Relaxed structures: ScTl2GaSe4

In ScTl2GaSe4, every Sc atom was replaced by Y or In. Each began in the structure of ScTl2GaSe4, and the atoms and the lattice relaxed within its symmetry.

YTl2GaSe4 (P2/m), held on the lattice of ScTl2GaSe4, relaxed in PBEsol (VASP):
{"group": "P2/m", "cell": {"a": 6.779, "b": 3.839, "c": 7.577, "beta": 90.71}, "sites": [["Ga", "1e", 0.5, 0.5, 0], ["Se", "2m", 0.352, 0, 0.8027], ["Se", "2n", 0.1829, 0.5, 0.2088], ["Tl", "1c", 0, 0, 0.5], ["Tl", "1h", 0.5, 0.5, 0.5], ["Y", "1a", 0, 0, 0]]}
